Relaxed structures: W4Se5Te3

One point defect at a time was put into W4Se5Te3: Se vacancy (site 1 of 5); Te vacancy (site 2 of 3); W-on-Te antisite (site 2 of 3). The perfect cell has 24 atoms. Its lattice was held, and the atoms relaxed.

A neutral Se vacancy (site 1 of 5) in W4Se5Te3 (Pm), 24-atom cell, relaxed in rev-vdW-DF2 (VASP):
23
Lattice="-5.8591 3.3904 -0.0432 5.8591 3.3904 0.0432 -0.1032 3.3904 -13.6303" pbc="T T T"
Se -2.022 6.785 -12.002
Se 3.837 6.777 -11.959
Se 0.886 8.476 -11.922
W -4.02 6.881 -10.355
W -0.997 5.086 -10.337
W 1.839 6.681 -10.312
W -1.103 8.476 -10.339
Se -2.074 3.427 -8.714
Se -2.074 6.745 -8.714
Te -4.958 5.086 -8.523
Te 0.854 5.086 -8.363
Te 1.977 3.39 -5.181
Te 1.977 6.781 -5.181
Se -0.984 5.086 -5.032
Se 4.872 5.086 -4.993
W -1.9 3.391 -3.352
W 0.908 1.695 -3.345
W 3.959 3.39 -3.309
W 0.912 5.086 -3.34
Se -1.002 1.695 -1.667
Se -1.001 5.086 -1.665
Te -3.925 3.395 -1.518
Te 1.935 3.385 -1.475

A neutral Te vacancy (site 2 of 3) in W4Se5Te3 (Pm), 24-atom cell, relaxed in rev-vdW-DF2 (VASP):
23
Lattice="-5.8591 3.3904 -0.0432 5.8591 3.3904 0.0432 -0.1032 3.3904 -13.6303" pbc="T T T"
Se 0.869 5.086 -12.001
Se -2.057 6.739 -11.934
Se 3.802 6.823 -11.89
Se 0.921 8.476 -11.861
W -0.988 5.086 -10.283
W 1.823 6.663 -10.268
W -4.036 6.899 -10.312
W -1.108 8.476 -10.294
Se -2.059 3.383 -8.644
Se -2.059 6.788 -8.644
Te -5.006 5.086 -8.458
Te 1.977 3.398 -5.227
Te 1.977 6.773 -5.227
Se -0.973 5.086 -5.083
Se 4.883 5.086 -5.034
W 0.92 1.695 -3.387
W -1.893 3.393 -3.403
W 3.966 3.388 -3.359
W 0.914 5.086 -3.379
Se -0.995 1.695 -1.714
Se -0.999 5.086 -1.708
Te -3.911 3.391 -1.564
Te 1.948 3.39 -1.521

A neutral W-on-Te antisite (site 2 of 3) in W4Se5Te3 (Pm), 24-atom cell, relaxed in rev-vdW-DF2 (VASP):
24
Lattice="-5.8591 3.3904 -0.0432 5.8591 3.3904 0.0432 -0.1032 3.3904 -13.6303" pbc="T T T"
Se 0.915 5.086 -12.001
Se -2.004 6.765 -11.9
Se 3.855 6.796 -11.856
Se 0.918 8.476 -11.8
W -0.891 5.086 -10.19
W 1.837 6.618 -10.175
W -4.022 6.943 -10.218
W -1.101 8.476 -10.248
Se -2.023 3.39 -8.576
Se -2.023 6.782 -8.576
Te -5.003 5.086 -8.398
W 0.893 5.086 -8.405
Te 1.935 3.41 -5.277
Te 1.935 6.762 -5.277
Se -0.994 5.086 -5.143
Se 4.851 5.086 -5.093
W -1.923 3.391 -3.461
W 0.882 1.695 -3.44
W 3.936 3.389 -3.418
W 0.877 5.086 -3.417
Se -1.03 1.695 -1.765
Se -1.038 5.086 -1.758
Te -3.94 3.392 -1.608
Te 1.92 3.389 -1.564
